Computed properties of V2Ir3Co3 (P-6m2)

This crystal was modelled from Cr2Ir3Co3 (P-6m2) by replacing Cr by V.

How was it computed?
r2SCAN: meta-GGA DFT (our DFT code), gave the structure
HSE06: hybrid DFT (our DFT code), relaxed for itself
PBEsol: plane-wave DFT (our DFT code), relaxed for itself
PBEsol+SOC: plane-wave DFT (VASP), at the r2SCAN geometry

Computing times, on virtual CPUs of a shared AMD EPYC server
Method | k-points | One run
r2SCAN (our DFT code) | 8×8×10 | 64 s on 1 CPU
PBEsol (our DFT code) | 8×8×10 | 45 s on 1 CPU
PBEsol+SOC (VASP) | 8×8×10 | not given
HSE06 (our DFT code) | 7×7×8 | 64 s on 6 CPUs
HISS (our DFT code) | 7×7×8 | 65 s on 6 CPUs
PBEsol+DMFT (w2dynamics) | 12×12×12 | not given
One run is the wall time to compute the 8-atom cell from scratch, at fixed geometry with those k-points, plus any analysis of its bands, orbitals and charges, which differs between methods. DMFT's k-points and times are for primitive cells, which can have fewer atoms, and one run covers its bands and all the iterations of its loop.

The properties listed below are for a state with no moment on Co. HSE06 tends to make a metal's bands too wide and its moments too large, so a GGA is often nearer to measurement. The density of states is a broadened average over interpolated bands, and can be 20% or more from the value at the Fermi level itself.

Where are the atoms?
The crystal is hexagonal (P-6m2). Its primitive cell in extended XYZ format, in Å:
8
Lattice="5.2684 0 0 -2.6342 4.5625 0 0 0 4.1162" pbc="T T T"
V 0 0 0
V 0 3.042 2.058
Co 1.29 2.297 0
Co -1.29 2.297 0
Co 0 4.532 0
Ir 3.93 0.773 2.058
Ir 1.339 0.773 2.058
Ir 2.634 3.017 2.058

What does the calculation predict?
Property | Method and value
Formation energy (eV/atom) | r2SCAN gives −0.259, HSE06 gives −0.086, PBEsol gives −0.344
Volume per atom (Å³) | r2SCAN gives 12.37, HSE06 gives 12.22, PBEsol gives 12.23
Bulk modulus (GPa) | PBEsol gives 312
Density of states within 0.4 eV of E_F (states/eV per atom) | r2SCAN gives 0.76, HSE06 gives 0.34, PBEsol gives 0.88, PBEsol+SOC gives 0.92
Shear modulus (GPa) | PBEsol gives 174
Debye temperature from elasticity (K) | PBEsol gives 498

It has no band gap in r2SCAN, and the states at the Fermi level are mainly Co d and Ir d. It has none in HSE06 or HISS either. Dynamical mean-field theory (PBEsol+DMFT in w2dynamics; U = 7.3 eV and J = 0.88 eV on Co d; U = 4.9 eV and J = 0.64 eV on V d) describes the paramagnet at 600 K. Such results depend on U and J. The paramagnet is a Fermi liquid. It has a mass enhancement of 1.4 and no large unscreened d moment.

What is known of its stability?
At 0 K, r2SCAN finds no imaginary vibration at the zone centre.